Relaxed structures: In3PAs2

In In3PAs2, every P atom was replaced by N or Sb. Each began in the structure of In3PAs2, and the atoms and the lattice relaxed within its symmetry.

In3NAs2 (Imm2), relaxed in LDA (SIESTA):
{"group": "Imm2", "cell": {"a": 4.014, "b": 12.177, "c": 5.633}, "sites": [["As", "4d", 0, 0.336, 0.9943], ["In", "2b", 0, 0.5, 0.6945], ["In", "4d", 0, 0.1442, 0.7811], ["N", "2a", 0, 0, 0.0048]]}

In3SbAs2 (Imm2), relaxed in LDA (SIESTA):
{"group": "Imm2", "cell": {"a": 4.385, "b": 13.153, "c": 6.193}, "sites": [["As", "4d", 0, 0.3318, 0.0009], ["In", "2b", 0, 0.5, 0.771], ["In", "4d", 0, 0.1744, 0.7397], ["Sb", "2a", 0, 0, 0.9978]]}
